Relaxed structures: Nb6Mo5Rh

Films of Nb6Mo5Rh with (001) faces were cut to different thicknesses. Each has the bulk's composition, and bare surfaces. Indices refer to the conventional cell of the ordered crystal (Immm). On the cubic axes of the simpler crystal in which Mo and Rh aren't told apart, (001) is of the type {110}. The in-plane lattice was held at the bulk's, and all atoms relaxed.

Nb6Mo5Rh (Immm), relaxed in PBEsol:
{"group": "Immm", "cell": {"a": 4.503, "b": 6.363, "c": 13.542}, "sites": [["Mo", "2b", 0, 0.5, 0.5], ["Mo", "4i", 0, 0, 0.1669], ["Mo", "4j", 0, 0.5, 0.164], ["Nb", "4g", 0, 0.2464, 0], ["Nb", "8l", 0, 0.2517, 0.3324], ["Rh", "2c", 0, 0, 0.5]]}

The (001) surface of Nb6Mo5Rh (Immm), 6.8 Å film, relaxed in r2SCAN:
12
Lattice="6.4125 0 0 0 4.5371 0 0 0 17.5368" pbc="T T F"
Nb 1.619 0 6.546
Nb 4.794 0 6.546
Mo 3.206 2.269 6.549
Mo 0 2.269 6.605
Rh 0 0 8.768
Mo 3.206 0 8.768
Nb 1.606 2.269 8.768
Nb 4.807 2.269 8.768
Mo 0 2.269 10.932
Nb 1.619 0 10.991
Nb 4.794 0 10.991
Mo 3.206 2.269 10.988

The (001) surface of Nb6Mo5Rh (Immm), 6.8 Å film, relaxed in PBEsol:
12
Lattice="6.3632 0 0 0 4.5029 0 0 0 17.5368" pbc="T T F"
Nb 1.608 0 6.562
Nb 4.756 0 6.562
Mo 0 2.251 6.625
Mo 3.182 2.251 6.571
Rh 0 0 8.768
Mo 3.182 0 8.768
Nb 1.594 2.251 8.768
Nb 4.769 2.251 8.768
Mo 0 2.251 10.912
Nb 1.608 0 10.975
Nb 4.756 0 10.975
Mo 3.182 2.251 10.966

The (001) surface of Nb6Mo5Rh (Immm), 13.5 Å film, relaxed in r2SCAN:
24
Lattice="6.4125 0 0 0 4.5371 0 0 0 24.3054" pbc="T T F"
Nb 1.614 0 6.533
Nb 4.799 0 6.533
Mo 3.206 2.269 6.534
Mo 0 2.269 6.6
Rh 0 0 8.734
Mo 3.206 0 8.734
Nb 1.622 2.269 8.743
Nb 4.791 2.269 8.743
Nb 1.617 0 11.043
Nb 4.795 0 11.043
Mo 0 2.269 10.987
Mo 3.206 2.269 11.016
Mo 0 0 13.289
Mo 3.206 0 13.319
Nb 1.589 2.269 13.263
Nb 4.823 2.269 13.263
Nb 1.585 0 15.562
Nb 4.828 0 15.562
Mo 0 2.269 15.572
Rh 3.206 2.269 15.571
Mo 3.206 0 17.706
Mo 0 0 17.772
Nb 1.593 2.269 17.772
Nb 4.82 2.269 17.772

The (001) surface of Nb6Mo5Rh (Immm), 13.5 Å film, relaxed in PBEsol:
24
Lattice="6.3632 0 0 0 4.5029 0 0 0 24.3054" pbc="T T F"
Nb 1.603 0 6.571
Nb 4.76 0 6.571
Mo 0 2.251 6.647
Mo 3.182 2.251 6.577
Rh 0 0 8.766
Mo 3.182 0 8.762
Nb 1.608 2.251 8.77
Nb 4.755 2.251 8.77
Nb 1.604 0 11.049
Nb 4.759 0 11.049
Mo 0 2.251 10.997
Mo 3.182 2.251 11.026
Mo 0 0 13.28
Mo 3.182 0 13.309
Nb 1.577 2.251 13.256
Nb 4.786 2.251 13.256
Nb 1.574 0 15.536
Nb 4.79 0 15.536
Mo 0 2.251 15.543
Rh 3.182 2.251 15.539
Mo 0 0 17.728
Mo 3.182 0 17.659
Nb 1.579 2.251 17.735
Nb 4.784 2.251 17.735

The (001) surface of Nb6Mo5Rh (Immm), 20.3 Å film, relaxed in r2SCAN:
36
Lattice="6.4125 0 0 0 4.5371 0 0 0 31.074" pbc="T T F"
Nb 1.614 0 6.502
Nb 4.799 0 6.502
Mo 3.206 2.269 6.494
Mo 0 2.269 6.57
Rh 0 0 8.707
Mo 3.206 0 8.703
Nb 1.622 2.269 8.722
Nb 4.79 2.269 8.722
Nb 1.617 0 11.016
Nb 4.796 0 11.016
Mo 0 2.269 10.954
Mo 3.206 2.269 10.984
Mo 0 0 13.258
Mo 3.206 0 13.295
Nb 1.592 2.269 13.251
Nb 4.82 2.269 13.251
Nb 1.579 0 15.537
Nb 4.834 0 15.537
Mo 0 2.269 15.537
Rh 3.206 2.269 15.537
Mo 0 0 17.816
Mo 3.206 0 17.779
Nb 1.592 2.269 17.823
Nb 4.82 2.269 17.823
Nb 1.617 0 20.058
Nb 4.796 0 20.058
Mo 0 2.269 20.12
Mo 3.206 2.269 20.09
Rh 0 0 22.367
Mo 3.206 0 22.371
Nb 1.622 2.269 22.352
Nb 4.79 2.269 22.352
Mo 0 2.269 24.504
Nb 1.614 0 24.572
Nb 4.799 0 24.572
Mo 3.206 2.269 24.58

The (001) surface of Nb6Mo5Rh (Immm), 20.3 Å film, relaxed in PBEsol:
36
Lattice="6.3632 0 0 0 4.5029 0 0 0 31.074" pbc="T T F"
Nb 1.603 0 6.568
Nb 4.76 0 6.568
Mo 0 2.251 6.645
Mo 3.182 2.251 6.564
Rh 0 0 8.766
Mo 3.182 0 8.758
Nb 1.609 2.251 8.774
Nb 4.754 2.251 8.774
Nb 1.604 0 11.047
Nb 4.759 0 11.047
Mo 0 2.251 10.991
Mo 3.182 2.251 11.02
Mo 0 0 13.275
Mo 3.182 0 13.314
Nb 1.58 2.251 13.269
Nb 4.783 2.251 13.269
Nb 1.567 0 15.537
Nb 4.796 0 15.537
Mo 0 2.251 15.537
Rh 3.182 2.251 15.537
Mo 0 0 17.799
Mo 3.182 0 17.76
Nb 1.58 2.251 17.805
Nb 4.783 2.251 17.805
Nb 1.604 0 20.027
Nb 4.759 0 20.027
Mo 0 2.251 20.083
Mo 3.182 2.251 20.054
Rh 0 0 22.308
Mo 3.182 0 22.316
Nb 1.609 2.251 22.3
Nb 4.754 2.251 22.3
Mo 0 2.251 24.429
Nb 1.603 0 24.506
Nb 4.76 0 24.506
Mo 3.182 2.251 24.51
